Relaxed structures: MgGeN2

In MgGeN2, every Ge atom was replaced by Si or Sn. Each began in the structure of MgGeN2, and the atoms and the lattice relaxed within its symmetry.

MgGeN2 (P3m1), relaxed in revPBE (ABINIT):
{"group": "P3m1", "cell": {"a": 3.266, "c": 5.441}, "sites": [["Ge", "1c", "2/3", "1/3", 0.0281], ["Mg", "1a", 0, 0, 0.4876], ["N", "1a", 0, 0, 0.8896], ["N", "1c", "2/3", "1/3", 0.3547]]}

MgGeN2 (P3m1), relaxed in RPBE (SIESTA):
{"group": "P3m1", "cell": {"a": 3.298, "c": 5.484}, "sites": [["Ge", "1c", "2/3", "1/3", 0.0291], ["Mg", "1a", 0, 0, 0.4868], ["N", "1a", 0, 0, 0.8868], ["N", "1c", "2/3", "1/3", 0.3574]]}

MgSiN2 (P3m1), relaxed in revPBE (ABINIT):
{"group": "P3m1", "cell": {"a": 3.121, "c": 5.339}, "sites": [["Mg", "1a", 0, 0, 0.4896], ["N", "1a", 0, 0, 0.9024], ["N", "1c", "2/3", "1/3", 0.3383], ["Si", "1c", "2/3", "1/3", 0.0298]]}

MgSiN2 (P3m1), relaxed in RPBE (SIESTA):
{"group": "P3m1", "cell": {"a": 3.136, "c": 5.36}, "sites": [["Mg", "1a", 0, 0, 0.4893], ["N", "1a", 0, 0, 0.9009], ["N", "1c", "2/3", "1/3", 0.3394], ["Si", "1c", "2/3", "1/3", 0.0303]]}

MgSnN2 (P3m1), relaxed in revPBE (ABINIT):
{"group": "P3m1", "cell": {"a": 3.477, "c": 5.64}, "sites": [["Mg", "1a", 0, 0, 0.4863], ["N", "1a", 0, 0, 0.874], ["N", "1c", "2/3", "1/3", 0.3788], ["Sn", "1c", "2/3", "1/3", 0.021]]}

MgSnN2 (P3m1), relaxed in RPBE (SIESTA):
{"group": "P3m1", "cell": {"a": 3.506, "c": 5.693}, "sites": [["Mg", "1a", 0, 0, 0.4855], ["N", "1a", 0, 0, 0.8715], ["N", "1c", "2/3", "1/3", 0.3806], ["Sn", "1c", "2/3", "1/3", 0.0223]]}

MgSnN2 (P3m1), held on the lattice of MgGeN2, relaxed in revPBE (ABINIT):
{"group": "P3m1", "cell": {"a": 3.266, "c": 5.441}, "sites": [["Mg", "1a", 0, 0, 0.4916], ["N", "1a", 0, 0, 0.8656], ["N", "1c", "2/3", "1/3", 0.3815], ["Sn", "1c", "2/3", "1/3", 0.0213]]}

MgSnN2 (P3m1), held on the lattice of MgGeN2, relaxed in RPBE (SIESTA):
{"group": "P3m1", "cell": {"a": 3.297, "c": 5.484}, "sites": [["Mg", "1a", 0, 0, 0.49], ["N", "1a", 0, 0, 0.8637], ["N", "1c", "2/3", "1/3", 0.3837], ["Sn", "1c", "2/3", "1/3", 0.0226]]}
